Relaxed structures: LiTa2S4

In a sheet of LiTa2S4, every Li atom was replaced by Na, Ni or Ag. Each began in the structure of LiTa2S4, and the atoms and the in-plane lattice relaxed within its symmetry.

A sheet of LiTa2S4, relaxed in PBEsol (VASP):
7
Lattice="1.6585 -2.8726 0 1.6585 2.8726 0 0 0 22.42" pbc="T T F"
S 1.658 0.958 6.462
Ta 0 0 7.986
S 1.658 0.958 9.566
Li 0 0 11.21
S 1.658 -0.958 12.854
Ta 0 0 14.434
S 1.658 -0.958 15.958

A sheet of NaTa2S4, relaxed in PBEsol (VASP):
7
Lattice="1.672 -2.8961 0 1.672 2.8961 0 0 0 22.883" pbc="T T F"
S 1.672 0.965 6.355
Ta 0 0 7.863
S 1.672 0.965 9.431
Na 0 0 11.441
S 1.672 -0.965 13.452
Ta 0 0 15.02
S 1.672 -0.965 16.528

A sheet of NiTa2S4, relaxed in PBEsol (VASP):
7
Lattice="1.6592 -2.8738 0 1.6592 2.8738 0 0 0 22.2498" pbc="T T F"
S 1.659 0.958 6.684
Ta 0 0 8.238
S 1.659 0.958 9.783
Ni 0 0 11.125
S 1.659 -0.958 12.467
Ta 0 0 14.012
S 1.659 -0.958 15.566

A sheet of AgTa2S4, relaxed in PBEsol (VASP):
7
Lattice="1.67 -2.8925 0 1.67 2.8925 0 0 0 22.4541" pbc="T T F"
S 1.67 0.964 6.225
Ta 0 0 7.734
S 1.67 0.964 9.296
Ag 0 0 11.227
S 1.67 -0.964 13.158
Ta 0 0 14.721
S 1.67 -0.964 16.229

A sheet of NiTa2S4, held on the lattice of LiTa2S4, relaxed in PBEsol (VASP):
7
Lattice="1.6594 -2.8742 0 1.6594 2.8742 0 0 0 22.42" pbc="T T F"
S 1.659 0.958 6.769
Ta 0 0 8.323
S 1.659 0.958 9.868
Ni 0 0 11.21
S 1.659 -0.958 12.552
Ta 0 0 14.097
S 1.659 -0.958 15.651
